Relaxed structures: Sc3InN4

Films of Sc3InN4 with (110) faces were cut to different thicknesses. Each has the bulk's composition, and bare surfaces. Indices refer to the conventional cell of the ordered crystal (P4/mmm). On the cubic axes of the simpler crystal in which Sc and In aren't told apart, (110) is of the type {100}. The in-plane lattice was held at the bulk's, and all atoms relaxed.

The (110) surface of Sc3InN4 (P4/mmm), 4.6 Å film, relaxed in PBE:
16
Lattice="9.1763 0 0 0 4.5544 0 0 0 15.2772" pbc="T T F"
N 4.588 0 6.432
In 4.588 2.277 6.492
N 0 0 6.569
Sc 2.28 0 6.573
Sc 6.896 0 6.573
Sc 0 2.277 6.582
N 2.218 2.277 6.59
N 6.958 2.277 6.59
Sc 0 0 8.696
N 2.218 0 8.687
N 6.958 0 8.687
N 0 2.277 8.708
Sc 2.28 2.277 8.704
Sc 6.896 2.277 8.704
In 4.588 0 8.786
N 4.588 2.277 8.845

The (110) surface of Sc3InN4 (P4/mmm), 6.8 Å film, relaxed in PBE:
24
Lattice="9.1763 0 0 0 4.5544 0 0 0 17.5544" pbc="T T F"
N 4.588 0 6.442
In 4.588 2.277 6.432
N 0 0 6.574
Sc 2.243 0 6.588
Sc 6.933 0 6.588
Sc 0 2.277 6.611
N 2.205 2.277 6.568
N 6.971 2.277 6.568
Sc 0 0 8.777
N 2.222 0 8.777
In 4.588 0 8.777
N 6.954 0 8.777
N 0 2.277 8.777
Sc 2.322 2.277 8.777
N 4.588 2.277 8.777
Sc 6.854 2.277 8.777
Sc 0 2.277 10.943
N 0 0 10.98
Sc 2.243 0 10.967
Sc 6.933 0 10.967
N 2.205 2.277 10.986
N 6.971 2.277 10.986
N 4.588 0 11.113
In 4.588 2.277 11.122

The (110) surface of Sc3InN4 (P4/mmm), 9.1 Å film, relaxed in PBE:
32
Lattice="9.1763 0 0 0 4.5544 0 0 0 19.8317" pbc="T T F"
N 4.588 0 6.409
In 4.588 2.277 6.419
N 0 0 6.575
Sc 2.229 0 6.592
Sc 6.947 0 6.592
Sc 0 2.277 6.616
N 2.205 2.277 6.588
N 6.971 2.277 6.588
In 4.588 0 8.724
Sc 0 0 8.806
N 2.218 0 8.757
N 6.958 0 8.757
N 0 2.277 8.782
Sc 2.303 2.277 8.776
N 4.588 2.277 8.788
Sc 6.873 2.277 8.776
N 0 0 11.049
N 4.588 0 11.043
Sc 0 2.277 11.026
Sc 2.303 0 11.055
Sc 6.873 0 11.055
N 2.218 2.277 11.074
In 4.588 2.277 11.108
N 6.958 2.277 11.074
Sc 0 0 13.216
N 2.205 0 13.243
N 6.971 0 13.243
Sc 2.229 2.277 13.24
Sc 6.947 2.277 13.24
N 0 2.277 13.257
In 4.588 0 13.412
N 4.588 2.277 13.422

The (110) surface of Sc3InN4 (P4/mmm), 11.4 Å film, relaxed in PBE:
40
Lattice="9.1763 0 0 0 4.5544 0 0 0 22.1089" pbc="T T F"
N 4.588 0 6.41
In 4.588 2.277 6.415
N 0 0 6.583
Sc 2.229 0 6.594
Sc 6.947 0 6.594
Sc 0 2.277 6.619
N 2.204 2.277 6.585
N 6.972 2.277 6.585
In 4.588 0 8.719
Sc 0 0 8.807
N 2.22 0 8.772
N 6.957 0 8.772
N 0 2.277 8.782
Sc 2.291 2.277 8.784
N 4.588 2.277 8.769
Sc 6.885 2.277 8.784
N 0 0 11.054
Sc 2.278 0 11.054
N 4.588 0 11.054
Sc 6.898 0 11.054
Sc 0 2.277 11.054
N 2.212 2.277 11.054
In 4.588 2.277 11.054
N 6.965 2.277 11.054
Sc 0 0 13.302
N 2.22 0 13.337
N 6.957 0 13.337
N 0 2.277 13.327
Sc 2.291 2.277 13.325
N 4.588 2.277 13.34
Sc 6.885 2.277 13.325
In 4.588 0 13.39
N 0 0 15.525
Sc 2.229 0 15.515
Sc 6.947 0 15.515
Sc 0 2.277 15.49
N 2.204 2.277 15.523
N 6.972 2.277 15.523
N 4.588 0 15.699
In 4.588 2.277 15.694
